Relaxed structures: LaLuO3

Biaxial strain was applied to LaLuO3 in the (0001) plane. Positive strain is tensile. The atoms and the rest of the lattice relaxed, so that the only stress is the imposed one.

LaLuO3 (P3m1), unstable to distortion according to a learned potential, relaxed in PBE (VASP):
{"group": "P3m1", "cell": {"a": 3.786, "c": 17.957}, "sites": [["La", "1a", 0, 0, 0.0938], ["La", "1a", 0, 0, 0.7332], ["La", "1b", "1/3", "2/3", 0.916], ["Lu", "1a", 0, 0, 0.4143], ["Lu", "1b", "1/3", "2/3", 0.2614], ["Lu", "1b", "1/3", "2/3", 0.5677], ["O", "1a", 0, 0, 0.2348], ["O", "1a", 0, 0, 0.5406], ["O", "1a", 0, 0, 0.8782], ["O", "1b", "1/3", "2/3", 0.1372], ["O", "1b", "1/3", "2/3", 0.4459], ["O", "1b", "1/3", "2/3", 0.7767], ["O", "1c", "2/3", "1/3", 0.009], ["O", "1c", "2/3", "1/3", 0.3414], ["O", "1c", "2/3", "1/3", 0.6498]]}

LaLuO3 (P3m1), +0.5% biaxial strain in the (0001) plane, relaxed in PBE (VASP):
{"group": "P3m1", "cell": {"a": 3.805, "c": 17.847}, "sites": [["La", "1a", 0, 0, 0.0939], ["La", "1a", 0, 0, 0.7332], ["La", "1b", "1/3", "2/3", 0.9159], ["Lu", "1a", 0, 0, 0.414], ["Lu", "1b", "1/3", "2/3", 0.2616], ["Lu", "1b", "1/3", "2/3", 0.5676], ["O", "1a", 0, 0, 0.2353], ["O", "1a", 0, 0, 0.5407], ["O", "1a", 0, 0, 0.8784], ["O", "1b", "1/3", "2/3", 0.1371], ["O", "1b", "1/3", "2/3", 0.4454], ["O", "1b", "1/3", "2/3", 0.7764], ["O", "1c", "2/3", "1/3", 0.0091], ["O", "1c", "2/3", "1/3", 0.3414], ["O", "1c", "2/3", "1/3", 0.6498]]}

LaLuO3 (P3m1), +1% biaxial strain in the (0001) plane, relaxed in PBE (VASP):
{"group": "P3m1", "cell": {"a": 3.823, "c": 17.738}, "sites": [["La", "1a", 0, 0, 0.0941], ["La", "1a", 0, 0, 0.7331], ["La", "1b", "1/3", "2/3", 0.9159], ["Lu", "1a", 0, 0, 0.4138], ["Lu", "1b", "1/3", "2/3", 0.2619], ["Lu", "1b", "1/3", "2/3", 0.5675], ["O", "1a", 0, 0, 0.2358], ["O", "1a", 0, 0, 0.5409], ["O", "1a", 0, 0, 0.8786], ["O", "1b", "1/3", "2/3", 0.137], ["O", "1b", "1/3", "2/3", 0.4449], ["O", "1b", "1/3", "2/3", 0.7761], ["O", "1c", "2/3", "1/3", 0.0093], ["O", "1c", "2/3", "1/3", 0.3414], ["O", "1c", "2/3", "1/3", 0.6498]]}

LaLuO3 (P3m1), +1.5% biaxial strain in the (0001) plane, relaxed in PBE (VASP):
{"group": "P3m1", "cell": {"a": 3.842, "c": 17.623}, "sites": [["La", "1a", 0, 0, 0.0943], ["La", "1a", 0, 0, 0.733], ["La", "1b", "1/3", "2/3", 0.9158], ["Lu", "1a", 0, 0, 0.4135], ["Lu", "1b", "1/3", "2/3", 0.2622], ["Lu", "1b", "1/3", "2/3", 0.5673], ["O", "1a", 0, 0, 0.2365], ["O", "1a", 0, 0, 0.541], ["O", "1a", 0, 0, 0.8788], ["O", "1b", "1/3", "2/3", 0.137], ["O", "1b", "1/3", "2/3", 0.4443], ["O", "1b", "1/3", "2/3", 0.7758], ["O", "1c", "2/3", "1/3", 0.0094], ["O", "1c", "2/3", "1/3", 0.3415], ["O", "1c", "2/3", "1/3", 0.6497]]}

LaLuO3 (P3m1), +1.5% biaxial strain in the (0001) plane, other dimensions held, relaxed in PBE (VASP):
{"group": "P3m1", "cell": {"a": 3.842, "c": 17.957}, "sites": [["La", "1a", 0, 0, 0.0943], ["La", "1a", 0, 0, 0.7334], ["La", "1b", "1/3", "2/3", 0.9154], ["Lu", "1a", 0, 0, 0.4142], ["Lu", "1b", "1/3", "2/3", 0.261], ["Lu", "1b", "1/3", "2/3", 0.5669], ["O", "1a", 0, 0, 0.2353], ["O", "1a", 0, 0, 0.5404], ["O", "1a", 0, 0, 0.879], ["O", "1b", "1/3", "2/3", 0.1371], ["O", "1b", "1/3", "2/3", 0.4455], ["O", "1b", "1/3", "2/3", 0.7762], ["O", "1c", "2/3", "1/3", 0.0096], ["O", "1c", "2/3", "1/3", 0.3417], ["O", "1c", "2/3", "1/3", 0.6502]]}
